Relaxed structures: Ga3AsSb2

In Ga3AsSb2, every As atom was replaced by N or P. Each began in the structure of Ga3AsSb2, and the atoms and the lattice relaxed within its symmetry.

Ga3NSb2 (I-4m2), relaxed in PBEsol:
{"group": "I-4m2", "cell": {"a": 3.897, "c": 17.163}, "sites": [["Ga", "2a", 0, 0, 0], ["Ga", "4e", 0, 0, 0.2996], ["N", "2d", 0, 0.5, 0.75], ["Sb", "4f", 0, 0.5, 0.0973]]}

Ga3PSb2 (I-4m2), relaxed in PBEsol:
{"group": "I-4m2", "cell": {"a": 4.161, "c": 17.675}, "sites": [["Ga", "2a", 0, 0, 0], ["Ga", "4e", 0, 0, 0.3219], ["P", "2d", 0, 0.5, 0.75], ["Sb", "4f", 0, 0.5, 0.0888]]}

Ga3PSb2 (I-4m2), held on the lattice of Ga3AsSb2, relaxed in PBEsol:
{"group": "I-4m2", "cell": {"a": 4.226, "c": 17.828}, "sites": [["Ga", "2a", 0, 0, 0], ["Ga", "4e", 0, 0, 0.3221], ["P", "2d", 0, 0.5, 0.75], ["Sb", "4f", 0, 0.5, 0.0888]]}
